Relaxed structures: Rb3TaSe3Te

In Rb3TaSe3Te, every Rb atom was replaced by Na, K or Cs. Each began in the structure of Rb3TaSe3Te, and the atoms and the lattice relaxed within its symmetry.

Na3TaSe3Te (Cmc21), relaxed in PBEsol (VASP):
{"group": "Cmc2_1", "cell": {"a": 10.173, "b": 11.208, "c": 7.496}, "sites": [["Na", "4a", 0, 0.2227, 0.694], ["Na", "8b", 0.2252, 0.4754, 0.6532], ["Se", "4a", 0, 0.4219, 0.4009], ["Se", "8b", 0.1896, 0.2728, 0.0031], ["Ta", "4a", 0, 0.2583, 0.1894], ["Te", "4a", 0, 0.0497, 0.3541]]}

Na3TaSe3Te (Cmc21), relaxed in r2SCAN (VASP):
{"group": "Cmc2_1", "cell": {"a": 10.373, "b": 11.335, "c": 7.558}, "sites": [["Na", "4a", 0, 0.2163, 0.3051], ["Na", "8b", 0.2213, 0.4707, 0.3456], ["Se", "4a", 0, 0.4169, 0.5938], ["Se", "8b", 0.186, 0.2774, 0.9958], ["Ta", "4a", 0, 0.26, 0.8116], ["Te", "4a", 0, 0.0514, 0.6557]]}

K3TaSe3Te (Cmc21), relaxed in PBEsol (VASP):
{"group": "Cmc2_1", "cell": {"a": 10.444, "b": 12.354, "c": 8.254}, "sites": [["K", "4a", 0, 0.2255, 0.7072], ["K", "8b", 0.2301, 0.4904, 0.6236], ["Se", "4a", 0, 0.4072, 0.3753], ["Se", "8b", 0.1838, 0.257, 0.03], ["Ta", "4a", 0, 0.2503, 0.2009], ["Te", "4a", 0, 0.0638, 0.3605]]}

K3TaSe3Te (Cmc21), relaxed in r2SCAN (VASP):
{"group": "Cmc2_1", "cell": {"a": 10.631, "b": 12.447, "c": 8.371}, "sites": [["K", "4a", 0, 0.2255, 0.2918], ["K", "8b", 0.2306, 0.4887, 0.3782], ["Se", "4a", 0, 0.408, 0.6265], ["Se", "8b", 0.1808, 0.2585, 0.9672], ["Ta", "4a", 0, 0.2519, 0.7987], ["Te", "4a", 0, 0.0661, 0.6411]]}

Cs3TaSe3Te (Cmc21), relaxed in PBEsol (VASP):
{"group": "Cmc2_1", "cell": {"a": 10.857, "b": 13.533, "c": 8.934}, "sites": [["Cs", "4a", 0, 0.2233, 0.2874], ["Cs", "8b", 0.228, 0.4959, 0.3903], ["Se", "4a", 0, 0.3878, 0.6348], ["Se", "8b", 0.1765, 0.2504, 0.9522], ["Ta", "4a", 0, 0.2445, 0.7942], ["Te", "4a", 0, 0.0742, 0.6476]]}

Cs3TaSe3Te (Cmc21), relaxed in r2SCAN (VASP):
{"group": "Cmc2_1", "cell": {"a": 11.138, "b": 13.694, "c": 9.09}, "sites": [["Cs", "4a", 0, 0.2244, 0.288], ["Cs", "8b", 0.2285, 0.4942, 0.3899], ["Se", "4a", 0, 0.3877, 0.6371], ["Se", "8b", 0.1726, 0.2519, 0.9499], ["Ta", "4a", 0, 0.2461, 0.7949], ["Te", "4a", 0, 0.0774, 0.6493]]}

Cs3TaSe3Te (Cmc21), held on the lattice of Rb3TaSe3Te, relaxed in HSE06 (VASP):
{"group": "Cmc2_1", "cell": {"a": 10.876, "b": 13.119, "c": 8.772}, "sites": [["Cs", "4a", 0, 0.2246, 0.2924], ["Cs", "8b", 0.2255, 0.4942, 0.3808], ["Se", "4a", 0, 0.3895, 0.6339], ["Se", "8b", 0.1752, 0.2511, 0.9579], ["Ta", "4a", 0, 0.2437, 0.7978], ["Te", "4a", 0, 0.0694, 0.6474]]}

Cs3TaSe3Te (Cmc21), held on the lattice of Rb3TaSe3Te, relaxed in PBEsol (VASP):
{"group": "Cmc2_1", "cell": {"a": 10.602, "b": 12.932, "c": 8.584}, "sites": [["Cs", "4a", 0, 0.2236, 0.2938], ["Cs", "8b", 0.223, 0.4966, 0.3784], ["Se", "4a", 0, 0.3875, 0.6301], ["Se", "8b", 0.1798, 0.2485, 0.9626], ["Ta", "4a", 0, 0.2398, 0.7983], ["Te", "4a", 0, 0.0634, 0.6448]]}

Cs3TaSe3Te (Cmc21), held on the lattice of Rb3TaSe3Te, relaxed in r2SCAN (VASP):
{"group": "Cmc2_1", "cell": {"a": 10.839, "b": 13.032, "c": 8.707}, "sites": [["Cs", "4a", 0, 0.2251, 0.7053], ["Cs", "8b", 0.2235, 0.4937, 0.6235], ["Se", "4a", 0, 0.3889, 0.3675], ["Se", "8b", 0.1764, 0.2512, 0.0388], ["Ta", "4a", 0, 0.2425, 0.2005], ["Te", "4a", 0, 0.0671, 0.3532]]}
